Relaxed structures: TaTiNbMo5

In TaTiNbMo5, every Nb atom was replaced by Al, V or W. Each began in the structure of TaTiNbMo5, and the atoms and the lattice relaxed within its symmetry.

TaTiNbMo5 (I4mm), relaxed in PBEsol (our DFT code):
{"group": "I4mm", "cell": {"a": 4.47, "c": 12.634}, "sites": [["Mo", "2a", 0, 0, 0.4984], ["Mo", "4b", 0, 0.5, 0.1243], ["Mo", "4b", 0, 0.5, 0.3758], ["Nb", "2a", 0, 0, 0.7506], ["Ta", "2a", 0, 0, 0.0016], ["Ti", "2a", 0, 0, 0.2492]]}

TaTiNbMo5 (I4mm), relaxed in optPBE-vdW (VASP):
{"group": "I4mm", "cell": {"a": 4.529, "c": 12.8}, "sites": [["Mo", "2a", 0, 0, 0.4983], ["Mo", "4b", 0, 0.5, 0.1243], ["Mo", "4b", 0, 0.5, 0.3758], ["Nb", "2a", 0, 0, 0.7507], ["Ta", "2a", 0, 0, 0.0017], ["Ti", "2a", 0, 0, 0.249]]}

TaTiNbMo5 (I4mm), relaxed in r2SCAN+SOC (our DFT code):
{"group": "I4mm", "cell": {"a": 4.501, "c": 12.731}, "sites": [["Mo", "2a", 0, 0, 0.4983], ["Mo", "4b", 0, 0.5, 0.124], ["Mo", "4b", 0, 0.5, 0.3762], ["Nb", "2a", 0, 0, 0.7509], ["Ta", "2a", 0, 0, 0.0018], ["Ti", "2a", 0, 0, 0.2487]]}

TaTiNbMo5 (I4mm), relaxed in HSE06 (our DFT code):
{"group": "I4mm", "cell": {"a": 4.477, "c": 12.715}, "sites": [["Mo", "2a", 0, 0, 0.4985], ["Mo", "4b", 0, 0.5, 0.1238], ["Mo", "4b", 0, 0.5, 0.3763], ["Nb", "2a", 0, 0, 0.7513], ["Ta", "2a", 0, 0, 0.0017], ["Ti", "2a", 0, 0, 0.2483]]}

TaTiAlMo5 (I4mm), relaxed in PBEsol (our DFT code):
{"group": "I4mm", "cell": {"a": 4.418, "c": 12.724}, "sites": [["Al", "2a", 0, 0, 0.7502], ["Mo", "2a", 0, 0, 0.4994], ["Mo", "4b", 0, 0.5, 0.122], ["Mo", "4b", 0, 0.5, 0.3781], ["Ta", "2a", 0, 0, 0.0002], ["Ti", "2a", 0, 0, 0.2499]]}

TaTiAlMo5 (I4mm), relaxed in optPBE-vdW (VASP):
{"group": "I4mm", "cell": {"a": 4.477, "c": 12.879}, "sites": [["Al", "2a", 0, 0, 0.7503], ["Mo", "2a", 0, 0, 0.4996], ["Mo", "4b", 0, 0.5, 0.1222], ["Mo", "4b", 0, 0.5, 0.3779], ["Ta", "2a", 0, 0, 0], ["Ti", "2a", 0, 0, 0.2497]]}

TaTiAlMo5 (I4mm), relaxed in r2SCAN+SOC (our DFT code):
{"group": "I4mm", "cell": {"a": 4.446, "c": 12.819}, "sites": [["Al", "2a", 0, 0, 0.7505], ["Mo", "2a", 0, 0, 0.4992], ["Mo", "4b", 0, 0.5, 0.1218], ["Mo", "4b", 0, 0.5, 0.3784], ["Ta", "2a", 0, 0, 0.0003], ["Ti", "2a", 0, 0, 0.2496]]}

TaTiAlMo5 (I4mm), relaxed in HSE06 (our DFT code):
{"group": "I4mm", "cell": {"a": 4.423, "c": 12.83}, "sites": [["Al", "2a", 0, 0, 0.7508], ["Mo", "2a", 0, 0, 0.4988], ["Mo", "4b", 0, 0.5, 0.1211], ["Mo", "4b", 0, 0.5, 0.3792], ["Ta", "2a", 0, 0, 0.0006], ["Ti", "2a", 0, 0, 0.2492]]}

TaTiVMo5 (I4mm), relaxed in PBEsol (our DFT code):
{"group": "I4mm", "cell": {"a": 4.419, "c": 12.458}, "sites": [["Mo", "2a", 0, 0, 0.4996], ["Mo", "4b", 0, 0.5, 0.127], ["Mo", "4b", 0, 0.5, 0.373], ["Ta", "2a", 0, 0, 0.0004], ["Ti", "2a", 0, 0, 0.2491], ["V", "2a", 0, 0, 0.7509]]}

TaTiVMo5 (I4mm), relaxed in optPBE-vdW (VASP):
{"group": "I4mm", "cell": {"a": 4.478, "c": 12.622}, "sites": [["Mo", "2a", 0, 0, 0.4994], ["Mo", "4b", 0, 0.5, 0.127], ["Mo", "4b", 0, 0.5, 0.373], ["Ta", "2a", 0, 0, 0.0005], ["Ti", "2a", 0, 0, 0.249], ["V", "2a", 0, 0, 0.7511]]}

TaTiVMo5 (I4mm), relaxed in r2SCAN+SOC (our DFT code):
{"group": "I4mm", "cell": {"a": 4.45, "c": 12.54}, "sites": [["Mo", "2a", 0, 0, 0.4993], ["Mo", "4b", 0, 0.5, 0.1267], ["Mo", "4b", 0, 0.5, 0.3733], ["Ta", "2a", 0, 0, 0.0006], ["Ti", "2a", 0, 0, 0.2487], ["V", "2a", 0, 0, 0.7513]]}

TaTiVMo5 (I4mm), relaxed in HSE06 (our DFT code):
{"group": "I4mm", "cell": {"a": 4.426, "c": 12.526}, "sites": [["Mo", "2a", 0, 0, 0.4986], ["Mo", "4b", 0, 0.5, 0.1268], ["Mo", "4b", 0, 0.5, 0.3733], ["Ta", "2a", 0, 0, 0.0013], ["Ti", "2a", 0, 0, 0.2482], ["V", "2a", 0, 0, 0.7517]]}

TaTiWMo5 (I4mm), relaxed in PBEsol (our DFT code):
{"group": "I4mm", "cell": {"a": 4.451, "c": 12.574}, "sites": [["Mo", "2a", 0, 0, 0.4987], ["Mo", "4b", 0, 0.5, 0.1257], ["Mo", "4b", 0, 0.5, 0.3744], ["Ta", "2a", 0, 0, 0.0014], ["Ti", "2a", 0, 0, 0.2491], ["W", "2a", 0, 0, 0.7507]]}

TaTiWMo5 (I4mm), relaxed in optPBE-vdW (VASP):
{"group": "I4mm", "cell": {"a": 4.509, "c": 12.738}, "sites": [["Mo", "2a", 0, 0, 0.4984], ["Mo", "4b", 0, 0.5, 0.1258], ["Mo", "4b", 0, 0.5, 0.3743], ["Ta", "2a", 0, 0, 0.0015], ["Ti", "2a", 0, 0, 0.249], ["W", "2a", 0, 0, 0.7508]]}

TaTiWMo5 (I4mm), relaxed in r2SCAN+SOC (our DFT code):
{"group": "I4mm", "cell": {"a": 4.48, "c": 12.655}, "sites": [["Mo", "2a", 0, 0, 0.4984], ["Mo", "4b", 0, 0.5, 0.1256], ["Mo", "4b", 0, 0.5, 0.3746], ["Ta", "2a", 0, 0, 0.0016], ["Ti", "2a", 0, 0, 0.2488], ["W", "2a", 0, 0, 0.7509]]}

TaTiWMo5 (I4mm), relaxed in HSE06 (our DFT code):
{"group": "I4mm", "cell": {"a": 4.462, "c": 12.61}, "sites": [["Mo", "2a", 0, 0, 0.4983], ["Mo", "4b", 0, 0.5, 0.1255], ["Mo", "4b", 0, 0.5, 0.3746], ["Ta", "2a", 0, 0, 0.0018], ["Ti", "2a", 0, 0, 0.2486], ["W", "2a", 0, 0, 0.7512]]}
